Relaxed structures: GaBP2

In GaBP2, one P atom in 16 (site 2 of 2) was replaced by Ge, As or Sb. All runs used one cell of 32 atoms, in which the atoms and the lattice relaxed.

GaBP2 (Pmc21), relaxed in r2SCAN:
{"group": "Pmc2_1", "cell": {"a": 3.472, "b": 6.176, "c": 5.822}, "sites": [["B", "2a", 0, 0.35, 0.0004], ["Ga", "2b", 0.5, 0.1689, 0.5018], ["P", "2a", 0, 0.3636, 0.3467], ["P", "2b", 0.5, 0.1985, 0.9011]]}

Ge substituting for P (site 2 of 2) in GaBP2 (Pmc21), 1 in 16, relaxed in r2SCAN:
32
Lattice="0 6.2299 5.8638 0 -6.221 5.8542 6.8703 0.0045 5.859" pbc="T T T"
Ga 1.692 0.978 2.868
B 0 -2.183 2.95
P 1.743 -1.258 3.511
P 0 -3.956 3.833
Ge 0 2.322 3.878
B 0 -4.027 5.85
Ga 5.162 -1.053 5.838
Ga 1.723 -1.024 5.831
B 3.42 2.193 5.855
B 0 2.197 5.956
P 1.728 -4.994 6.41
P 5.143 1.231 6.414
P 1.718 1.241 6.467
P 0 -2.24 6.731
P 3.429 -2.265 6.757
P 0 3.961 6.812
P 3.441 3.96 6.762
B 0 -2.095 8.722
Ga 5.179 0.982 8.727
B 3.413 -2.191 8.778
Ga 1.757 1.052 8.787
B 3.458 4.034 8.783
P 5.127 -1.253 9.37
P 1.713 -1.21 9.36
P 5.158 5.016 9.364
P 3.379 -3.944 9.693
P 3.491 2.282 9.698
Ga 1.708 -1.048 11.697
Ga 5.147 -1.02 11.69
B 3.45 2.198 11.714
P 5.152 1.245 12.326
Ga 5.113 1.057 14.646

Ge substituting for P (site 2 of 2) in GaBP2 (Pmc21), 1 in 16, relaxed in PBEsol:
32
Lattice="0 6.2157 5.8429 0 -6.2075 5.8342 6.8193 0.0041 5.8386" pbc="T T T"
B 0 -2.183 2.946
Ga 1.671 0.964 2.853
P 1.731 -1.269 3.493
P 0 -3.945 3.826
Ge 0 2.331 3.878
B 0 -4.016 5.829
Ga 1.712 -1.015 5.808
Ga 5.125 -1.045 5.816
B 3.394 2.192 5.835
B 0 2.193 5.948
P 1.714 -4.974 6.377
P 1.707 1.247 6.439
P 5.105 1.238 6.381
P 3.403 -2.266 6.741
P 0 -2.241 6.71
P 3.416 3.945 6.745
P 0 3.948 6.8
B 3.386 -2.191 8.747
B 0 -2.085 8.685
Ga 5.148 0.968 8.691
Ga 1.751 1.045 8.757
B 3.434 4.021 8.752
P 5.088 -1.265 9.331
P 1.701 -1.216 9.32
P 5.119 4.996 9.324
P 3.345 -3.93 9.667
P 3.475 2.281 9.671
Ga 5.107 -1.01 11.646
Ga 1.695 -1.041 11.655
B 3.425 2.196 11.673
P 5.112 1.251 12.278
Ga 5.068 1.049 14.596

As substituting for P (site 2 of 2) in GaBP2 (Pmc21), 1 in 16, relaxed in r2SCAN:
32
Lattice="0 6.1898 5.8382 0 -6.1958 5.8447 6.9592 -0.003 5.8415" pbc="T T T"
B 0 -2.164 2.932
Ga 1.792 1.009 2.881
P 1.754 -1.24 3.5
P 0 -3.939 3.823
As 0 2.231 3.81
B 0 -4.025 5.845
Ga 5.223 -1.058 5.828
Ga 1.746 -1.043 5.826
B 3.474 2.165 5.835
B 0 2.155 5.913
P 1.747 -4.971 6.409
P 1.743 1.223 6.438
P 5.212 1.221 6.405
P 3.477 -2.256 6.736
P 0 -2.239 6.719
P 3.482 3.937 6.733
P 0 3.94 6.756
B 0 -2.109 8.725
Ga 5.167 1.006 8.723
B 3.472 -2.177 8.758
Ga 1.744 1.051 8.764
B 3.487 4.015 8.755
P 1.739 -1.22 9.336
P 5.205 -1.243 9.342
P 5.22 4.973 9.333
P 3.479 -3.943 9.661
P 3.48 2.25 9.657
Ga 1.737 -1.061 11.669
Ga 5.213 -1.046 11.668
B 3.485 2.162 11.676
P 5.216 1.22 12.28
Ga 5.215 1.048 14.606

As substituting for P (site 2 of 2) in GaBP2 (Pmc21), 1 in 16, relaxed in PBEsol:
32
Lattice="0 6.1711 5.8142 0 -6.1776 5.8211 6.9188 -0.0032 5.8177" pbc="T T T"
B 0 -2.159 2.923
Ga 1.784 0.998 2.866
P 1.744 -1.248 3.48
P 0 -3.923 3.815
As 0 2.228 3.8
B 0 -4.011 5.822
Ga 1.736 -1.034 5.801
Ga 5.192 -1.05 5.803
B 3.453 2.161 5.812
B 0 2.15 5.893
P 1.737 -4.947 6.374
P 1.734 1.23 6.406
P 5.182 1.228 6.371
P 3.457 -2.255 6.716
P 0 -2.238 6.697
P 0 3.924 6.737
P 3.462 3.92 6.712
B 3.451 -2.174 8.723
B 0 -2.103 8.689
Ga 1.735 1.043 8.729
Ga 5.135 0.995 8.684
B 3.468 4.001 8.72
P 5.174 -1.251 9.297
P 1.73 -1.226 9.291
P 5.189 4.948 9.288
P 3.458 -3.926 9.629
P 3.461 2.249 9.625
Ga 1.727 -1.053 11.621
Ga 5.183 -1.037 11.619
B 3.465 2.158 11.63
P 5.185 1.226 12.224
Ga 5.184 1.039 14.546

Sb substituting for P (site 2 of 2) in GaBP2 (Pmc21), 1 in 16, relaxed in r2SCAN:
32
Lattice="0 6.2207 5.871 0 -6.2348 5.886 6.9901 -0.007 5.8785" pbc="T T T"
Ga 1.902 0.939 2.841
B 0 -2.169 2.974
P 1.792 -1.269 3.526
Sb 0 2.216 3.824
P 0 -3.955 3.861
B 0 -4.042 5.89
Ga 5.251 -1.082 5.861
Ga 1.766 -1.041 5.855
B 3.478 2.175 5.865
B 0 2.154 6.073
P 1.77 -5.011 6.427
P 5.22 1.217 6.42
P 1.758 1.223 6.517
P 0 -2.225 6.729
P 3.489 -2.276 6.776
P 0 3.963 6.837
P 3.501 3.951 6.769
B 0 -2.018 8.716
Ga 5.088 0.932 8.719
B 3.472 -2.208 8.81
Ga 1.76 1.07 8.845
B 3.518 4.02 8.803
P 5.198 -1.276 9.405
P 1.746 -1.207 9.388
P 5.244 5.021 9.381
P 3.492 -3.966 9.727
P 3.498 2.262 9.72
Ga 1.739 -1.089 11.74
Ga 5.224 -1.048 11.734
B 3.512 2.168 11.743
P 5.232 1.216 12.396
Ga 5.23 1.063 14.724

Sb substituting for P (site 2 of 2) in GaBP2 (Pmc21), 1 in 16, relaxed in PBEsol:
32
Lattice="0 6.1993 5.8445 0 -6.2155 5.8618 6.9465 -0.0081 5.8532" pbc="T T T"
Ga 1.895 0.926 2.822
B 0 -2.164 2.967
P 1.78 -1.278 3.505
Sb 0 2.21 3.814
P 0 -3.938 3.852
Ga 5.219 -1.076 5.835
Ga 1.756 -1.032 5.828
B 3.455 2.169 5.84
B 0 -4.028 5.867
B 0 2.146 6.053
P 1.758 -4.985 6.389
P 5.188 1.223 6.38
P 1.749 1.228 6.484
P 0 -2.224 6.704
P 3.48 3.933 6.747
P 3.467 -2.275 6.755
P 0 3.945 6.816
B 0 -2.013 8.677
Ga 5.051 0.918 8.675
B 3.448 -2.205 8.773
Ga 1.752 1.061 8.81
B 3.499 4.003 8.764
P 1.737 -1.214 9.341
P 5.21 4.993 9.332
P 5.166 -1.286 9.358
P 3.467 -3.948 9.694
P 3.48 2.26 9.685
Ga 1.727 -1.084 11.688
Ga 5.19 -1.04 11.681
B 3.491 2.161 11.694
P 5.197 1.22 12.338
Ga 5.195 1.052 14.663
